K2Na2Mg3ZnP4 (Fmm2)

K2Na2Mg3ZnP4 was built from KNaMg2P2 (P4mm) by replacing 25% of the Mg by Zn in an ordered pattern.

Method
We optimised the atoms and lattice with plane-wave r2SCAN in our DFT code, keeping the symmetry. For comparison we relaxed it with the hybrid HSE06 (our DFT code) and PBEsol (our DFT code).

Computing times, on virtual CPUs of a shared AMD EPYC server
Method | k-points | One run
r2SCAN (our DFT code) | 4×4×4 | 60 s on 1 CPU
PBEsol (our DFT code) | 4×4×4 | 47 s on 1 CPU
mBEEF (VASP) | 4×4×4 | not given
RS-DDH (our DFT code) | 2×2×2 | 30 s on 1 CPU
HSE06 (our DFT code) | 3×3×3 | 96 s on 1 CPU
One run is the wall time to compute the 12-atom cell from scratch, at fixed geometry with those k-points, plus any analysis of its bands, orbitals and charges, which differs between methods. One run of RS-DDH (our DFT code) leaves out the run for its permittivity. Semilocal runs correct the energies, forces and stresses of HSE06 (our DFT code) for a coarse k-mesh, and a single run's time leaves them out.

The formation energy's elemental references include orthorhombic P. The HSE06 k-mesh is coarse, which can put its gap about 0.05 eV off.

Structure
{"space_group": "Fmm2 (No. 42)", "abc_angstrom": [8.603, 8.621, 14.684], "angles": [90, 90, 90], "sites": [["Na", "8d", 0.2343, 0, 0.3937], ["Zn", "4a", 0, 0, 0.5675], ["Mg", "4a", 0, 0, 0.0625], ["Mg", "8b", 0.25, 0.25, 0.0646], ["P", "8c", 0, 0.2434, 0.467], ["P", "8d", 0.253, 0, 0.1612], ["K", "8c", 0, 0.2559, 0.2488]]}

Stability
At 0 K, r2SCAN finds no imaginary vibration at the zone centre.

Properties
Band gap (eV): r2SCAN gives 1.78, HSE06 gives 1.98, PBEsol gives 1.26
Formation energy (eV/atom): r2SCAN gives −0.707, HSE06 gives −0.648, PBEsol gives −0.569
Volume per atom (Å³): r2SCAN gives 22.69, HSE06 gives 22.79, PBEsol gives 22.29
Mean static permittivity: r2SCAN gives 13.6
Bulk modulus (GPa): HSE06 gives 32, PBEsol gives 34
Harmonic-mean electron mass (m_e): r2SCAN gives 0.223, HSE06 gives 0.207, PBEsol gives 0.179

In r2SCAN the gap is nearly direct in this ordered cell; the valence edge is mainly P p; the conduction edge is mainly Na s and P s.